Relaxed structures from a DFT study of Mo on Sc's site in Sc2O3 (Ia-3)

They can include metastable forms and reference structures, such as a clean host or a free molecule. Learned potentials proposed many of the starting structures, and made any amorphous part.

A periodic cell (MoO96Sc63, charge +2, atomic moments summing to 0.9 μB), relaxed in r2SCAN:
160
Lattice="-9.8336 -9.8336 0 -9.8336 0 -9.8336 0 -9.8336 -9.8336" pbc="T T T"
O -11.15 -11.061 -18.833
O -13.808 -13.349 -18.386
O -16.045 -15.688 -18.273
Sc -12.645 -14.746 -17.207
Sc -11.955 -9.838 -17.171
Sc -14.761 -12.298 -16.859
Sc -9.798 -7.357 -16.837
O -13.459 -10.771 -16.15
O -16.044 -13.811 -16.142
O -10.779 -11.227 -16.076
O -8.542 -8.905 -16.147
O -15.687 -18.273 -16.045
O -13.811 -16.143 -16.043
O -18.273 -16.045 -15.687
O -13.362 -13.461 -15.693
O -11.229 -8.545 -15.734
Sc -12.298 -16.859 -14.761
Sc -14.752 -14.752 -14.752
Sc -17.207 -12.645 -14.746
Sc -12.297 -11.95 -14.747
Sc -9.829 -9.841 -14.745
Sc -7.369 -7.729 -14.736
O -13.349 -18.386 -13.808
O -16.143 -16.044 -13.811
O -11.231 -13.467 -13.813
O -8.445 -11.125 -13.815
O -13.353 -8.547 -13.819
O -10.771 -16.151 -13.459
O -15.693 -13.363 -13.46
O -13.814 -11.231 -13.467
O -8.899 -8.446 -13.468
O -10.77 -6.312 -13.465
O -13.46 -15.694 -13.363
O -8.546 -13.82 -13.352
O -11.123 -10.775 -13.372
O -6.202 -8.897 -13.355
O -18.386 -13.808 -13.348
Sc -14.746 -17.207 -12.645
Sc -9.833 -12.296 -12.64
Sc -16.858 -14.761 -12.298
Sc -11.95 -14.747 -12.297
Sc -2.829 -9.869 -12.311
Sc -12.64 -9.834 -12.295
Sc -7.727 -9.837 -12.288
Sc -11.938 -4.931 -12.298
Sc -9.838 -17.171 -11.955
Sc -14.746 -12.297 -11.95
Sc -4.93 -12.298 -11.938
Sc -9.831 -7.379 -11.94
O -8.544 -15.735 -11.229
O -13.467 -13.814 -11.231
O -16.076 -10.78 -11.227
O -6.198 -10.768 -11.222
O -11.122 -8.894 -11.23
O -8.542 -5.852 -11.222
O -11.061 -18.833 -11.149
O -10.774 -13.372 -11.122
O -8.894 -11.23 -11.122
O -18.834 -11.15 -11.061
O -13.815 -8.446 -11.125
O -3.932 -8.438 -11.122
O -5.847 -6.314 -11.12
O -10.762 -3.52 -11.125
O -11.227 -16.077 -10.779
O -16.15 -13.459 -10.77
O -6.312 -13.465 -10.77
O -13.372 -11.123 -10.775
O -3.52 -11.126 -10.762
O -8.436 -8.545 -10.773
O -11.221 -6.199 -10.768
Sc -12.31 -2.83 -9.868
Sc -7.356 -16.838 -9.799
Sc -9.84 -14.745 -9.829
Sc -12.295 -12.641 -9.833
Sc -17.171 -11.955 -9.838
Sc -7.379 -11.94 -9.831
Sc -14.745 -9.829 -9.84
Sc -9.833 -9.834 -9.833
Sc -4.922 -9.838 -9.826
Sc -12.288 -7.727 -9.836
Sc -2.496 -7.712 -9.828
Sc -7.372 -7.027 -9.834
Sc -9.826 -4.923 -9.838
Sc -4.917 -4.917 -9.833
O -8.446 -13.469 -8.899
O -11.23 -11.123 -8.894
O -16.147 -8.542 -8.905
O -6.295 -8.544 -8.892
O -13.355 -6.202 -8.897
O -3.517 -6.208 -8.896
O -8.44 -3.59 -8.887
O -0.833 -8.518 -8.606
O -8.905 -16.147 -8.542
O -13.819 -13.353 -8.546
O -15.735 -11.23 -8.545
O -5.852 -11.222 -8.542
O -10.772 -8.437 -8.544
O -8.892 -6.295 -8.544
O -8.606 -0.834 -8.518
O -11.125 -13.815 -8.445
O -8.544 -10.773 -8.437
O -13.469 -8.9 -8.445
O -3.59 -8.888 -8.44
O -6.2 -5.853 -8.436
O -11.123 -3.932 -8.437
Sc -9.836 -12.288 -7.727
Sc -14.736 -7.37 -7.729
Sc -4.92 -7.37 -7.717
Sc -9.829 -2.496 -7.712
Sc -7.729 -14.737 -7.369
Sc -16.838 -9.798 -7.356
Sc -11.94 -9.831 -7.379
Sc -7.027 -9.834 -7.372
Sc -7.717 -4.921 -7.37
Sc -2.808 -4.907 -7.369
Sc -9.833 -7.372 -7.026
Sc -4.921 -2.46 -7.022
O -13.465 -10.771 -6.312
O -8.544 -8.893 -6.295
O -1.281 -5.859 -6.318
O -11.12 -5.848 -6.314
O -6.207 -3.973 -6.304
O -8.897 -13.355 -6.201
O -10.768 -11.222 -6.198
O -5.853 -8.436 -6.2
O -3.974 -6.305 -6.207
O -8.896 -3.517 -6.208
O -11.221 -8.542 -5.851
O -8.436 -6.201 -5.853
O -3.524 -3.624 -5.856
O -6.318 -1.281 -5.859
O -6.314 -11.121 -5.848
Sc -12.298 -11.938 -4.931
Sc -9.838 -9.827 -4.922
Sc -4.917 -9.834 -4.917
Sc -7.37 -7.717 -4.92
Sc -2.46 -7.022 -4.921
Sc -9.833 -4.917 -4.917
Sc -4.915 -4.916 -4.915
Sc 0 -4.917 -4.917
Sc -7.369 -2.808 -4.906
Sc -4.917 0 -4.917
O -6.304 -6.207 -3.974
O -1.394 -3.622 -3.979
O -8.437 -11.123 -3.932
O -8.888 -8.441 -3.59
O -5.855 -3.524 -3.623
O -3.98 -1.395 -3.622
O -11.125 -10.762 -3.52
O -6.208 -8.896 -3.516
O -3.623 -5.856 -3.524
Sc -9.869 -12.311 -2.829
Sc -4.906 -7.37 -2.808
Sc -7.712 -9.829 -2.496
Sc -7.022 -4.921 -2.46
O -3.622 -3.98 -1.394
O -5.859 -6.318 -1.281
O -8.517 -8.607 -0.833
Sc -4.917 -4.917 0
Mo 0 0 0

A periodic cell (MoO48Sc31, charge +3), relaxed in HSE06:
80
Lattice="0 0 -9.8336 0 9.8336 0 9.8336 0 0" pbc="T T T"
Sc 2.498 2.846 -9.777
Sc 2.513 7.708 -9.832
O 8.551 8.625 -9.09
O 3.558 1.306 -8.897
O 6.319 3.622 -8.904
O 1.378 6.268 -8.889
O 9.089 1.281 -8.629
O 5.855 6.316 -8.559
O 1.205 9.087 -8.555
O 6.266 0.947 -8.457
O 0.938 3.559 -8.53
O 8.537 5.917 -8.454
O 3.916 8.452 -8.541
O 3.628 3.984 -8.438
Sc 4.937 2.478 -7.714
Sc 9.83 7.32 -7.711
Sc 2.12 4.939 -7.357
Sc 7.025 4.933 -7.368
Sc 7.707 0.002 -7.323
Sc 2.845 0.058 -7.337
Sc 0.058 2.5 -6.989
Sc 4.898 7.364 -7.028
O 1.305 0.939 -6.277
O 8.556 3.978 -6.317
O 3.618 5.868 -6.296
O 8.884 8.453 -6.27
O 6.21 8.9 -6.324
O 3.983 1.397 -6.207
O 5.868 3.539 -6.216
O 0.931 6.32 -6.213
O 8.451 1.295 -5.92
O 1.397 3.629 -5.851
O 6.293 6.214 -5.872
O 3.517 8.557 -5.858
Sc -0.001 -0.001 -4.92
Sc 4.916 -0.001 -4.919
Sc 2.477 2.121 -4.898
Sc 7.364 2.807 -4.937
Sc 4.916 4.917 -4.919
Sc 9.832 4.917 -4.919
Sc 2.467 7.026 -4.903
Sc 7.354 7.711 -4.94
O 6.314 1.277 -3.981
O 3.539 3.619 -3.967
O 8.434 6.204 -3.987
O 1.381 8.538 -3.918
O 0.945 1.38 -3.567
O 8.9 3.513 -3.625
O 3.963 6.294 -3.622
O 5.848 8.435 -3.632
O 8.526 8.895 -3.561
O 3.623 0.933 -3.517
O 6.213 3.964 -3.542
O 1.276 5.856 -3.52
Sc 4.933 2.468 -2.809
Sc 9.773 7.334 -2.85
Sc 2.806 4.899 -2.472
Sc 7.711 4.896 -2.481
Sc 2.124 9.831 -2.518
Sc 6.984 9.774 -2.502
Sc 0.002 2.515 -2.127
Sc 4.895 7.355 -2.124
O 1.294 3.916 -1.384
O 6.203 5.848 -1.401
O 3.563 8.885 -1.383
O 8.625 0.743 -1.284
O 5.916 1.382 -1.297
O 3.977 3.518 -1.278
O 8.894 6.274 -1.308
O 0.746 8.552 -1.21
O 8.452 3.565 -0.951
O 3.512 6.21 -0.936
O 6.274 8.527 -0.941
O 1.28 1.206 -0.746
Sc 7.333 6.985 -0.062
Mo 9.832 0.002 -0.002
Sc 7.319 2.125 -0.005
Sc 4.916 4.918 -0.002
Sc 9.831 4.915 -0.002
Sc 4.915 9.832 -0.004

A periodic cell (MoO48Sc31, charge +2, net moment 1 μB), relaxed in HSE06:
80
Lattice="0 0 -9.8336 0 9.8336 0 9.8336 0 0" pbc="T T T"
Sc 2.48 2.83 -9.795
O 8.524 8.607 -9.012
O 3.546 1.299 -8.899
O 6.315 3.624 -8.899
O 1.383 6.244 -8.891
O 9.008 1.308 -8.61
O 5.856 6.314 -8.555
O 6.243 0.945 -8.452
O 0.936 3.547 -8.536
O 8.539 5.903 -8.451
O 3.929 8.448 -8.543
O 1.225 9.009 -8.528
O 3.624 3.979 -8.443
Sc 4.928 2.471 -7.721
Sc 0.001 7.34 -7.721
Sc 2.829 0.04 -7.355
Sc 2.114 4.929 -7.365
Sc 7.023 4.93 -7.37
Sc 7.717 9.831 -7.343
Sc 0.04 2.48 -7.006
Sc 4.902 7.368 -7.027
O 1.298 0.936 -6.289
O 8.551 3.975 -6.318
O 3.62 5.864 -6.3
O 6.209 8.896 -6.319
O 3.978 1.392 -6.211
O 5.863 3.535 -6.215
O 0.936 6.316 -6.212
O 8.887 8.448 -6.246
O 8.447 1.293 -5.906
O 1.391 3.625 -5.857
O 6.296 6.212 -5.867
O 3.517 8.552 -5.86
Sc 4.915 -0.001 -4.919
Sc 9.832 0 -4.92
Sc 2.47 2.115 -4.907
Sc 7.367 2.809 -4.932
Sc 4.915 4.916 -4.919
Sc 9.832 4.917 -4.919
Sc 2.464 7.024 -4.906
Sc 7.361 7.717 -4.932
O 6.314 1.281 -3.979
O 3.534 3.62 -3.972
O 8.44 6.208 -3.981
O 1.384 8.541 -3.933
O 0.944 1.384 -3.592
O 8.896 3.517 -3.626
O 3.968 6.298 -3.624
O 5.853 8.441 -3.628
O 3.622 0.937 -3.52
O 6.211 3.969 -3.538
O 1.28 5.857 -3.521
O 8.533 8.896 -3.55
Sc 4.928 2.465 -2.812
Sc 9.792 7.352 -2.832
Sc 2.114 0.002 -2.495
Sc 2.809 4.904 -2.468
Sc 7.716 4.903 -2.474
Sc 7.002 9.792 -2.484
Sc 9.83 2.493 -2.118
Sc 4.903 7.362 -2.118
O 1.292 3.93 -1.388
O 6.207 5.854 -1.395
O 3.588 8.889 -1.386
O 8.606 0.824 -1.311
O 5.902 1.385 -1.296
O 3.975 3.518 -1.283
O 8.895 6.286 -1.302
O 0.823 8.525 -1.229
O 8.448 3.589 -0.947
O 3.516 6.21 -0.939
O 6.285 8.534 -0.939
O 1.307 1.226 -0.826
Mo -0.001 0 -0.002
Sc 4.916 0 -0.002
Sc 7.339 2.115 -0.001
Sc -0.001 4.916 -0.002
Sc 4.915 4.916 -0.003
Sc 7.351 7.004 -0.043
Sc 2.492 7.718 -0.005

A periodic cell (MoO48Sc31, charge +1, net moment 2 μB), relaxed in HSE06:
80
Lattice="0 0 -9.8336 0 9.8336 0 9.8336 0 0" pbc="T T T"
Sc 7.354 2.113 -9.821
Sc 2.467 2.82 -9.81
O 8.485 8.601 -8.969
O 3.533 1.296 -8.897
O 6.308 3.63 -8.893
O 1.386 6.227 -8.894
O 8.911 1.371 -8.56
O 5.857 6.315 -8.551
O 0.937 3.54 -8.541
O 3.949 8.449 -8.545
O 1.26 8.96 -8.516
O 6.212 0.943 -8.444
O 3.622 3.977 -8.446
O 8.542 5.894 -8.448
Sc 4.92 2.466 -7.723
Sc 0.006 7.361 -7.733
Sc 2.82 0.025 -7.366
Sc 7.724 0.014 -7.357
Sc 2.108 4.924 -7.371
Sc 7.021 4.928 -7.373
Sc 0.013 2.467 -7.02
Sc 4.907 7.375 -7.027
O 1.292 0.938 -6.299
O 8.544 3.98 -6.312
O 3.622 5.86 -6.305
O 6.207 8.896 -6.314
O 3.973 1.391 -6.211
O 5.859 3.533 -6.212
O 0.935 6.314 -6.216
O 8.891 8.45 -6.239
O 8.447 1.294 -5.87
O 1.389 3.625 -5.858
O 6.3 6.212 -5.864
O 3.521 8.548 -5.862
Sc -0.001 -0.001 -4.919
Sc 4.916 0 -4.919
Sc 2.461 2.108 -4.909
Sc 7.37 2.812 -4.924
Sc 4.916 4.917 -4.919
Sc 9.833 4.916 -4.919
Sc 2.461 7.021 -4.915
Sc 7.37 7.725 -4.929
O 6.31 1.286 -3.977
O 3.532 3.621 -3.975
O 8.443 6.208 -3.981
O 1.385 8.539 -3.968
O 0.939 1.383 -3.6
O 8.896 3.519 -3.622
O 3.972 6.3 -3.627
O 5.858 8.442 -3.628
O 3.624 0.937 -3.525
O 6.209 3.973 -3.534
O 1.287 5.854 -3.526
O 8.539 8.896 -3.54
Sc 4.924 2.458 -2.81
Sc 9.818 7.366 -2.819
Sc 2.81 4.905 -2.465
Sc 7.723 4.91 -2.467
Sc 2.108 9.819 -2.482
Sc 7.011 9.808 -2.472
Sc 9.826 2.472 -2.106
Sc 4.911 7.367 -2.116
O 1.289 3.939 -1.39
O 6.208 5.856 -1.393
O 3.619 8.889 -1.395
O 8.571 0.873 -1.323
O 5.883 1.384 -1.294
O 3.974 3.519 -1.287
O 8.894 6.293 -1.298
O 0.921 8.462 -1.278
O 1.346 1.231 -0.869
O 8.445 3.606 -0.946
O 3.523 6.203 -0.945
O 6.298 8.536 -0.941
Sc 4.915 0 -0.003
Mo 9.833 0 -0.002
Sc 4.916 4.917 -0.002
Sc 9.832 4.916 -0.002
Sc 7.364 7.012 -0.029
Sc 2.478 7.72 -0.017

A periodic cell (MoO48Sc31, net moment 3 μB), relaxed in HSE06:
80
Lattice="0 0 -9.8336 0 9.8336 0 9.8336 0 0" pbc="T T T"
Sc 2.455 2.81 -9.829
O 3.525 1.29 -8.9
O 6.305 3.625 -8.898
O 1.389 6.204 -8.895
O 8.436 8.543 -8.88
O 8.876 1.397 -8.546
O 0.935 3.527 -8.544
O 5.856 6.308 -8.546
O 3.978 8.444 -8.543
O 6.204 0.94 -8.445
O 3.623 3.979 -8.446
O 8.539 5.856 -8.449
O 1.288 8.877 -8.44
Sc 4.912 2.459 -7.735
Sc 9.831 7.372 -7.732
Sc 2.809 0.004 -7.382
Sc 7.73 0.001 -7.374
Sc 2.102 4.915 -7.376
Sc 7.017 4.917 -7.378
Sc 0.005 2.454 -7.026
Sc 4.917 7.377 -7.021
O 1.291 0.935 -6.31
O 8.542 3.975 -6.312
O 3.624 5.857 -6.309
O 6.209 8.896 -6.307
O 3.977 1.387 -6.214
O 5.854 3.526 -6.212
O 0.936 6.306 -6.211
O 8.892 8.441 -6.207
O 8.443 1.295 -5.858
O 1.387 3.623 -5.858
O 6.306 6.208 -5.857
O 3.523 8.541 -5.86
Sc 9.831 0 -4.921
Sc 2.459 2.101 -4.924
Sc 7.375 2.817 -4.919
Sc 4.915 4.916 -4.918
Sc 9.832 4.917 -4.92
Sc 2.456 7.019 -4.917
Sc 7.373 7.73 -4.916
Sc 4.915 9.832 -4.919
O 6.307 1.291 -3.978
O 3.523 3.624 -3.982
O 8.445 6.209 -3.979
O 1.386 8.541 -3.981
O 0.94 1.389 -3.632
O 8.897 3.528 -3.626
O 3.977 6.308 -3.628
O 5.855 8.445 -3.626
O 3.623 0.937 -3.531
O 6.206 3.976 -3.529
O 1.289 5.856 -3.527
O 8.542 8.897 -3.529
Sc 4.913 2.458 -2.818
Sc 9.828 7.378 -2.811
Sc 2.817 4.918 -2.46
Sc 7.727 4.917 -2.462
Sc 2.104 9.83 -2.463
Sc 7.023 9.828 -2.457
Sc 0.001 2.46 -2.105
Sc 4.917 7.374 -2.106
O 8.542 0.956 -1.399
O 1.294 3.977 -1.392
O 6.209 5.856 -1.39
O 3.629 8.893 -1.392
O 5.854 1.389 -1.298
O 3.974 3.524 -1.293
O 8.895 6.305 -1.294
O 0.954 8.437 -1.292
O 1.396 1.29 -0.958
O 8.442 3.63 -0.943
O 3.527 6.21 -0.938
O 6.305 8.542 -0.94
Mo -0.001 0 -0.002
Sc 4.916 0.001 -0.002
Sc 7.37 2.103 -0.005
Sc 0 4.916 -0.003
Sc 4.914 4.915 -0.003
Sc 7.376 7.024 -0.009
Sc 2.46 7.731 -0.001

A periodic cell (MoO48Sc31, charge -1, net moment 2 μB), relaxed in HSE06:
80
Lattice="0 0 -9.8336 0 9.8336 0 9.8336 0 0" pbc="T T T"
Sc 2.393 2.76 -9.793
Sc 7.386 7.045 -9.83
Mo 0.087 0.087 -9.748
O 3.572 1.294 -8.927
O 6.292 3.629 -8.897
O 1.387 6.191 -8.905
O 8.444 8.556 -8.848
O 3.979 8.454 -8.553
O 8.783 1.448 -8.525
O 0.909 3.573 -8.542
O 8.528 5.858 -8.453
O 5.85 6.312 -8.544
O 6.19 0.931 -8.448
O 3.611 3.965 -8.439
O 1.31 8.783 -8.388
Sc 4.915 2.452 -7.739
Sc 9.822 7.367 -7.723
Sc 2.759 0.042 -7.441
Sc 7.718 0.001 -7.381
Sc 2.096 4.916 -7.383
Sc 7.02 4.915 -7.379
Sc 0.042 2.395 -7.076
Sc 4.902 7.389 -7.026
O 1.293 0.91 -6.263
O 8.54 3.978 -6.312
O 3.622 5.857 -6.309
O 6.201 8.892 -6.306
O 3.964 1.396 -6.224
O 5.856 3.527 -6.213
O 0.938 6.293 -6.206
O 8.883 8.434 -6.19
O 8.453 1.283 -5.856
O 1.396 3.612 -5.87
O 6.301 6.21 -5.856
O 3.522 8.541 -5.858
Sc 2.451 2.097 -4.92
Sc 7.388 2.809 -4.933
Sc 4.914 4.915 -4.921
Sc 9.832 4.903 -4.928
Sc 2.457 7.021 -4.921
Sc 7.375 7.727 -4.913
Sc 4.906 9.832 -4.933
Sc 9.83 9.828 -4.912
O 6.311 1.291 -3.984
O 3.527 3.623 -3.978
O 8.447 6.209 -3.976
O 1.382 8.529 -3.978
O 0.93 1.388 -3.645
O 8.891 3.529 -3.634
O 3.979 6.301 -3.626
O 5.859 8.449 -3.627
O 3.628 0.939 -3.543
O 6.208 3.98 -3.534
O 1.29 5.852 -3.524
O 8.543 8.89 -3.516
Sc 4.914 2.457 -2.814
Sc 0.005 7.387 -2.79
Sc 7.726 4.922 -2.461
Sc 2.112 9.823 -2.468
Sc 7.045 0.006 -2.448
Sc 2.808 4.902 -2.447
Sc 0 2.455 -2.116
Sc 4.922 7.376 -2.109
O 8.555 0.988 -1.39
O 1.282 3.98 -1.381
O 6.208 5.86 -1.388
O 3.644 8.884 -1.402
O 5.857 1.383 -1.306
O 3.977 3.524 -1.295
O 8.889 6.32 -1.291
O 0.988 8.445 -1.28
O 1.447 1.311 -1.052
O 8.433 3.646 -0.952
O 3.529 6.201 -0.944
O 6.319 8.544 -0.946
Sc 7.367 2.113 -0.013
Sc 4.902 4.907 -0.003
Sc 9.827 4.924 -0.005
Sc 2.455 7.719 -0.001
Sc 4.922 9.831 -0.008

A periodic cell (MoO48Sc31, charge +3), relaxed in DD-RSH-CAM:
80
Lattice="0 0 -9.8336 0 9.8336 0 9.8336 0 0" pbc="T T T"
Sc 2.499 2.847 -9.777
O 8.566 8.623 -9.088
O 3.561 1.307 -8.896
O 6.313 3.623 -8.897
O 1.374 6.274 -8.886
O 9.086 1.266 -8.625
O 5.855 6.309 -8.558
O 1.211 9.086 -8.567
O 6.275 0.949 -8.461
O 0.938 3.562 -8.53
O 8.534 5.918 -8.46
O 3.911 8.455 -8.54
O 3.623 3.982 -8.443
Sc 4.934 2.476 -7.719
Sc 9.828 7.314 -7.71
Sc 2.117 4.935 -7.359
Sc 7.024 4.937 -7.364
Sc 7.703 0.001 -7.316
Sc 2.846 0.059 -7.337
Sc 0.058 2.499 -6.989
Sc 4.898 7.364 -7.029
O 1.306 0.94 -6.273
O 8.552 3.976 -6.313
O 3.613 5.87 -6.293
O 8.885 8.459 -6.276
O 6.21 8.895 -6.314
O 3.981 1.392 -6.212
O 5.868 3.544 -6.223
O 0.938 6.314 -6.215
O 8.455 1.297 -5.924
O 1.391 3.624 -5.854
O 6.287 6.22 -5.871
O 3.521 8.552 -5.86
Sc 4.914 0 -4.92
Sc 9.831 0.001 -4.918
Sc 2.477 2.119 -4.9
Sc 7.362 2.807 -4.938
Sc 4.915 4.915 -4.92
Sc 9.832 4.917 -4.92
Sc 2.469 7.024 -4.899
Sc 7.356 7.715 -4.94
O 6.309 1.278 -3.979
O 3.542 3.614 -3.965
O 8.441 6.21 -3.983
O 1.375 8.536 -3.918
O 0.95 1.373 -3.561
O 8.895 3.521 -3.625
O 3.964 6.288 -3.617
O 5.851 8.441 -3.627
O 8.526 8.891 -3.565
O 3.619 0.937 -3.522
O 6.219 3.964 -3.547
O 1.278 5.856 -3.526
Sc 4.935 2.47 -2.813
Sc 9.776 7.334 -2.846
Sc 2.807 4.9 -2.472
Sc 7.714 4.896 -2.479
Sc 2.126 9.826 -2.52
Sc 6.989 9.775 -2.503
Sc 0.001 2.518 -2.134
Sc 4.895 7.356 -2.121
O 1.296 3.912 -1.381
O 6.209 5.853 -1.393
O 3.561 8.886 -1.375
O 8.621 0.745 -1.267
O 5.918 1.376 -1.301
O 3.975 3.522 -1.284
O 8.89 6.271 -1.309
O 0.745 8.566 -1.213
O 8.459 3.559 -0.951
O 3.52 6.212 -0.939
O 6.269 8.528 -0.944
O 1.265 1.212 -0.748
Sc 7.333 6.991 -0.059
Mo 0 -0.001 -0.002
Sc 4.917 0 0
Sc 7.31 2.129 -0.007
Sc 0.001 4.919 -0.003
Sc 4.915 4.915 -0.004
Sc 2.515 7.705 -0.002

A periodic cell (MoO48Sc31, charge +2, net moment 1 μB), relaxed in DD-RSH-CAM:
80
Lattice="0 0 -9.8336 0 9.8336 0 9.8336 0 0" pbc="T T T"
Sc 2.48 2.83 -9.792
O 8.536 8.607 -9.015
O 3.553 1.303 -8.896
O 6.311 3.62 -8.897
O 1.379 6.248 -8.888
O 9.011 1.297 -8.61
O 5.859 6.309 -8.553
O 6.248 0.947 -8.456
O 0.938 3.554 -8.532
O 8.537 5.907 -8.457
O 3.925 8.454 -8.54
O 1.225 9.012 -8.539
O 3.622 3.978 -8.447
Sc 4.929 2.472 -7.719
Sc 0 7.34 -7.721
Sc 2.829 0.043 -7.355
Sc 2.117 4.93 -7.363
Sc 7.025 4.93 -7.371
Sc 7.718 9.832 -7.343
Sc 0.042 2.48 -7.006
Sc 4.903 7.369 -7.028
O 1.303 0.939 -6.282
O 8.55 3.972 -6.313
O 3.618 5.868 -6.295
O 8.884 8.453 -6.251
O 6.212 8.895 -6.314
O 3.977 1.388 -6.213
O 5.866 3.541 -6.218
O 0.937 6.311 -6.216
O 8.453 1.296 -5.91
O 1.387 3.623 -5.858
O 6.291 6.215 -5.87
O 3.522 8.55 -5.863
Sc 4.915 -0.001 -4.919
Sc 9.832 0 -4.92
Sc 2.471 2.117 -4.907
Sc 7.367 2.808 -4.932
Sc 4.915 4.916 -4.919
Sc 9.832 4.917 -4.919
Sc 2.463 7.025 -4.906
Sc 7.36 7.715 -4.933
O 6.308 1.283 -3.976
O 3.539 3.618 -3.969
O 8.444 6.21 -3.98
O 1.378 8.538 -3.929
O 0.947 1.379 -3.587
O 8.894 3.522 -3.622
O 3.965 6.292 -3.622
O 5.855 8.445 -3.626
O 8.529 8.893 -3.557
O 3.619 0.938 -3.525
O 6.213 3.965 -3.544
O 1.282 5.86 -3.526
Sc 4.928 2.465 -2.81
Sc 9.789 7.352 -2.832
Sc 2.114 0.001 -2.495
Sc 2.808 4.904 -2.467
Sc 7.714 4.903 -2.475
Sc 7.002 9.79 -2.483
Sc 9.831 2.493 -2.117
Sc 4.902 7.36 -2.12
O 1.295 3.926 -1.382
O 6.209 5.856 -1.39
O 3.584 8.886 -1.382
O 8.606 0.82 -1.299
O 5.906 1.379 -1.299
O 3.972 3.523 -1.285
O 8.892 6.279 -1.306
O 0.819 8.536 -1.228
O 8.452 3.585 -0.95
O 3.52 6.213 -0.941
O 6.278 8.53 -0.942
O 1.296 1.226 -0.823
Mo -0.001 0 -0.002
Sc 4.916 0 -0.002
Sc 7.339 2.115 -0.002
Sc -0.001 4.917 -0.003
Sc 4.915 4.916 -0.003
Sc 7.351 7.004 -0.046
Sc 2.492 7.719 -0.004

A periodic cell (MoO48Sc31, charge +1, net moment 2 μB), relaxed in DD-RSH-CAM:
80
Lattice="0 0 -9.8336 0 9.8336 0 9.8336 0 0" pbc="T T T"
Sc 7.356 2.114 -9.821
Sc 2.467 2.819 -9.809
O 8.494 8.6 -8.971
O 3.54 1.3 -8.894
O 6.302 3.626 -8.891
O 1.38 6.231 -8.891
O 8.913 1.361 -8.559
O 0.94 3.546 -8.537
O 3.62 3.974 -8.451
O 8.539 5.898 -8.454
O 5.86 6.31 -8.549
O 3.945 8.455 -8.542
O 1.261 8.963 -8.525
O 6.217 0.945 -8.45
Sc 4.922 2.467 -7.721
Sc 0.005 7.362 -7.732
Sc 2.819 0.026 -7.366
Sc 7.724 0.014 -7.357
Sc 2.11 4.924 -7.371
Sc 7.023 4.927 -7.374
Sc 0.013 2.467 -7.021
Sc 4.906 7.375 -7.028
O 1.295 0.941 -6.293
O 8.542 3.977 -6.306
O 3.619 5.862 -6.299
O 6.21 8.893 -6.309
O 3.971 1.387 -6.213
O 5.862 3.539 -6.214
O 0.938 6.309 -6.219
O 8.889 8.454 -6.242
O 8.452 1.297 -5.874
O 1.383 3.622 -5.86
O 6.295 6.215 -5.867
O 3.527 8.546 -5.864
Sc -0.001 -0.001 -4.919
Sc 4.916 0 -4.919
Sc 2.461 2.11 -4.909
Sc 7.371 2.81 -4.924
Sc -0.001 4.916 -4.919
Sc 4.916 4.917 -4.919
Sc 2.461 7.023 -4.915
Sc 7.369 7.723 -4.929
O 6.304 1.288 -3.974
O 3.538 3.618 -3.972
O 8.448 6.21 -3.978
O 1.38 8.536 -3.964
O 0.942 1.379 -3.597
O 8.893 3.524 -3.619
O 3.968 6.294 -3.624
O 5.859 8.447 -3.626
O 3.621 0.939 -3.53
O 6.212 3.97 -3.539
O 1.289 5.857 -3.532
O 8.535 8.893 -3.546
Sc 4.924 2.458 -2.808
Sc 9.817 7.367 -2.818
Sc 2.808 4.904 -2.465
Sc 7.721 4.91 -2.467
Sc 2.108 9.82 -2.482
Sc 7.011 9.806 -2.472
Sc 9.827 2.471 -2.106
Sc 4.91 7.367 -2.118
O 1.292 3.936 -1.383
O 6.21 5.858 -1.388
O 3.614 8.887 -1.39
O 8.57 0.87 -1.314
O 5.887 1.379 -1.296
O 3.971 3.525 -1.289
O 8.892 6.287 -1.302
O 0.919 8.472 -1.28
O 1.336 1.232 -0.868
O 8.45 3.602 -0.949
O 3.528 6.206 -0.948
O 6.291 8.533 -0.944
Sc 4.915 0 -0.003
Mo 9.832 0 -0.002
Sc 4.916 4.917 -0.002
Sc 9.831 4.916 -0.002
Sc 7.365 7.013 -0.03
Sc 2.477 7.72 -0.017
